Relaxed structures: TiSi

A uniaxial stress strained TiSi along [001]. Positive strain is tensile. The atoms and the rest of the lattice relaxed, so that the only stress is the imposed one.

TiSi (Pnma), +1% uniaxial strain along [001], relaxed in PBE:
{"group": "Pnma", "cell": {"a": 6.517, "b": 3.642, "c": 5.058}, "sites": [["Si", "4c", 0.0447, 0.25, 0.6452], ["Ti", "4c", 0.1747, 0.25, 0.1278]]}

TiSi (Pnma), +2% uniaxial strain along [001], relaxed in PBE:
{"group": "Pnma", "cell": {"a": 6.503, "b": 3.635, "c": 5.109}, "sites": [["Si", "4c", 0.0452, 0.25, 0.6445], ["Ti", "4c", 0.1734, 0.25, 0.1268]]}

TiSi (Pnma), +3% uniaxial strain along [001], relaxed in PBE:
{"group": "Pnma", "cell": {"a": 6.489, "b": 3.628, "c": 5.159}, "sites": [["Si", "4c", 0.0455, 0.25, 0.644], ["Ti", "4c", 0.1722, 0.25, 0.1258]]}

TiSi (Pnma), +3% uniaxial strain along [001], relaxed in r2SCAN:
{"group": "Pnma", "cell": {"a": 6.458, "b": 3.615, "c": 5.138}, "sites": [["Si", "4c", 0.0454, 0.25, 0.6427], ["Ti", "4c", 0.172, 0.25, 0.1255]]}

TiSi (Pnma), +3% uniaxial strain along [001], other dimensions held, relaxed in PBE:
{"group": "Pnma", "cell": {"a": 6.534, "b": 3.648, "c": 5.159}, "sites": [["Si", "4c", 0.0453, 0.25, 0.6442], ["Ti", "4c", 0.173, 0.25, 0.1263]]}

TiSi (Pnma), +3% uniaxial strain along [001], other dimensions held, relaxed in r2SCAN:
{"group": "Pnma", "cell": {"a": 6.504, "b": 3.634, "c": 5.138}, "sites": [["Si", "4c", 0.0452, 0.25, 0.6429], ["Ti", "4c", 0.1728, 0.25, 0.126]]}
